Relaxed structures: Lu2RuNi3

Biaxial strain was applied to Lu2RuNi3 in the (10-10) plane. Positive strain is tensile. Indices refer to the conventional cell of the ordered crystal (R-3m). On the cubic axes of the simpler crystal in which Ni and Ru aren't told apart, (10-10) is of the type {211}. The atoms and the rest of the lattice relaxed, so that the only stress is the imposed one.

Lu2RuNi3 (R-3m), relaxed in WC (SIESTA):
{"group": "R-3m", "cell": {"a": 4.925, "c": 12.591}, "sites": [["Lu", "6c", 0, 0, 0.3762], ["Ni", "9d", 0, 0.5, 0.5], ["Ru", "3a", 0, 0, 0]]}

Lu2RuNi3 (R-3m), -1.2% biaxial strain in the (10-10) plane, relaxed in r2SCAN (our DFT code):
{"group": "C2/m", "cell": {"a": 8.696, "b": 4.899, "c": 5.07, "beta": 124.55}, "sites": [["Lu", "4i", 0.1236, 0.5, 0.8728], ["Ni", "2c", 0, 0, 0.5], ["Ni", "4f", 0.25, 0.25, 0.5], ["Ru", "2a", 0, 0, 0]]}

Lu2RuNi3 (R-3m), -1.2% biaxial strain in the (10-10) plane, relaxed in PBEsol (our DFT code):
{"group": "C2/m", "cell": {"a": 8.65, "b": 4.874, "c": 5.036, "beta": 124.6}, "sites": [["Lu", "4i", 0.124, 0.5, 0.8736], ["Ni", "2c", 0, 0, 0.5], ["Ni", "4f", 0.25, 0.25, 0.5], ["Ru", "2a", 0, 0, 0]]}

Lu2RuNi3 (R-3m), -1.2% biaxial strain in the (10-10) plane, relaxed in HSE06 (our DFT code):
{"group": "C2/m", "cell": {"a": 8.72, "b": 4.908, "c": 5.093, "beta": 124.42}, "sites": [["Lu", "4i", 0.123, 0.5, 0.8716], ["Ni", "2c", 0, 0, 0.5], ["Ni", "4f", 0.25, 0.25, 0.5], ["Ru", "2a", 0, 0, 0]]}

Lu2RuNi3 (R-3m), -1.2% biaxial strain in the (10-10) plane, relaxed in WC (SIESTA):
{"group": "C2/m", "cell": {"a": 8.629, "b": 4.866, "c": 5.033, "beta": 124.52}, "sites": [["Lu", "4i", 0.124, 0.5, 0.8733], ["Ni", "2c", 0, 0, 0.5], ["Ni", "4f", 0.25, 0.25, 0.5], ["Ru", "2a", 0, 0, 0]]}

Lu2RuNi3 (R-3m), -2.4% biaxial strain in the (10-10) plane, relaxed in r2SCAN (our DFT code):
{"group": "C2/m", "cell": {"a": 8.788, "b": 4.839, "c": 5.036, "beta": 124.82}, "sites": [["Lu", "4i", 0.1236, 0.5, 0.3727], ["Ni", "2c", 0, 0, 0.5], ["Ni", "4e", 0.25, 0.25, 0], ["Ru", "2a", 0, 0, 0]]}

Lu2RuNi3 (R-3m), -2.4% biaxial strain in the (10-10) plane, relaxed in PBEsol (our DFT code):
{"group": "C2/m", "cell": {"a": 8.727, "b": 4.815, "c": 5.003, "beta": 124.75}, "sites": [["Lu", "4i", 0.124, 0.5, 0.3728], ["Ni", "2c", 0, 0, 0.5], ["Ni", "4e", 0.25, 0.25, 0], ["Ru", "2a", 0, 0, 0]]}

Lu2RuNi3 (R-3m), -2.4% biaxial strain in the (10-10) plane, relaxed in HSE06 (our DFT code):
{"group": "C2/m", "cell": {"a": 8.841, "b": 4.848, "c": 5.056, "beta": 124.84}, "sites": [["Lu", "4i", 0.123, 0.5, 0.8741], ["Ni", "2c", 0, 0, 0.5], ["Ni", "4f", 0.25, 0.25, 0.5], ["Ru", "2a", 0, 0, 0]]}

Lu2RuNi3 (R-3m), -2.4% biaxial strain in the (10-10) plane, relaxed in WC (SIESTA):
{"group": "C2/m", "cell": {"a": 8.721, "b": 4.807, "c": 5.001, "beta": 124.97}, "sites": [["Lu", "4i", 0.124, 0.5, 0.3732], ["Ni", "2c", 0, 0, 0.5], ["Ni", "4e", 0.25, 0.25, 0], ["Ru", "2a", 0, 0, 0]]}

Lu2RuNi3 (R-3m), -3.6% biaxial strain in the (10-10) plane, relaxed in r2SCAN (our DFT code):
{"group": "C2/m", "cell": {"a": 8.722, "b": 4.78, "c": 5.004, "beta": 123.58}, "sites": [["Lu", "4i", 0.1236, 0.5, 0.3709], ["Ni", "2c", 0, 0, 0.5], ["Ni", "4e", 0.25, 0.25, 0], ["Ru", "2a", 0, 0, 0]]}

Lu2RuNi3 (R-3m), -3.6% biaxial strain in the (10-10) plane, relaxed in PBEsol (our DFT code):
{"group": "C2/m", "cell": {"a": 8.661, "b": 4.756, "c": 4.971, "beta": 123.53}, "sites": [["Lu", "4i", 0.1241, 0.5, 0.3712], ["Ni", "2c", 0, 0, 0.5], ["Ni", "4e", 0.25, 0.25, 0], ["Ru", "2a", 0, 0, 0]]}

Lu2RuNi3 (R-3m), -3.6% biaxial strain in the (10-10) plane, relaxed in HSE06 (our DFT code):
{"group": "C2/m", "cell": {"a": 8.784, "b": 4.789, "c": 5.025, "beta": 123.6}, "sites": [["Lu", "4i", 0.123, 0.5, 0.3692], ["Ni", "2c", 0, 0, 0.5], ["Ni", "4e", 0.25, 0.25, 0], ["Ru", "2a", 0, 0, 0]]}

Lu2RuNi3 (R-3m), -3.6% biaxial strain in the (10-10) plane, relaxed in WC (SIESTA):
{"group": "C2/m", "cell": {"a": 8.655, "b": 4.748, "c": 4.97, "beta": 123.72}, "sites": [["Lu", "4i", 0.124, 0.5, 0.3717], ["Ni", "2c", 0, 0, 0.5], ["Ni", "4e", 0.25, 0.25, 0], ["Ru", "2a", 0, 0, 0]]}

Lu2RuNi3 (R-3m), -3.6% biaxial strain in the (10-10) plane, other dimensions held, relaxed in r2SCAN (our DFT code):
{"group": "C2/m", "cell": {"a": 8.588, "b": 4.78, "c": 4.979, "beta": 125.09}, "sites": [["Lu", "4i", 0.1236, 0.5, 0.8732], ["Ni", "2c", 0, 0, 0.5], ["Ni", "4f", 0.25, 0.25, 0.5], ["Ru", "2a", 0, 0, 0]]}

Lu2RuNi3 (R-3m), -3.6% biaxial strain in the (10-10) plane, other dimensions held, relaxed in PBEsol (our DFT code):
{"group": "C2/m", "cell": {"a": 8.545, "b": 4.756, "c": 4.947, "beta": 125.15}, "sites": [["Lu", "4i", 0.1239, 0.5, 0.874], ["Ni", "2c", 0, 0, 0.5], ["Ni", "4f", 0.25, 0.25, 0.5], ["Ru", "2a", 0, 0, 0]]}

Lu2RuNi3 (R-3m), -3.6% biaxial strain in the (10-10) plane, other dimensions held, relaxed in HSE06 (our DFT code):
{"group": "C2/m", "cell": {"a": 8.604, "b": 4.789, "c": 5.003, "beta": 124.98}, "sites": [["Lu", "4i", 0.1228, 0.5, 0.8723], ["Ni", "2c", 0, 0, 0.5], ["Ni", "4f", 0.25, 0.25, 0.5], ["Ru", "2a", 0, 0, 0]]}

Lu2RuNi3 (R-3m), -3.6% biaxial strain in the (10-10) plane, other dimensions held, relaxed in WC (SIESTA):
{"group": "C2/m", "cell": {"a": 8.531, "b": 4.748, "c": 4.946, "beta": 125.1}, "sites": [["Lu", "4i", 0.1239, 0.5, 0.8736], ["Ni", "2c", 0, 0, 0.5], ["Ni", "4f", 0.25, 0.25, 0.5], ["Ru", "2a", 0, 0, 0]]}
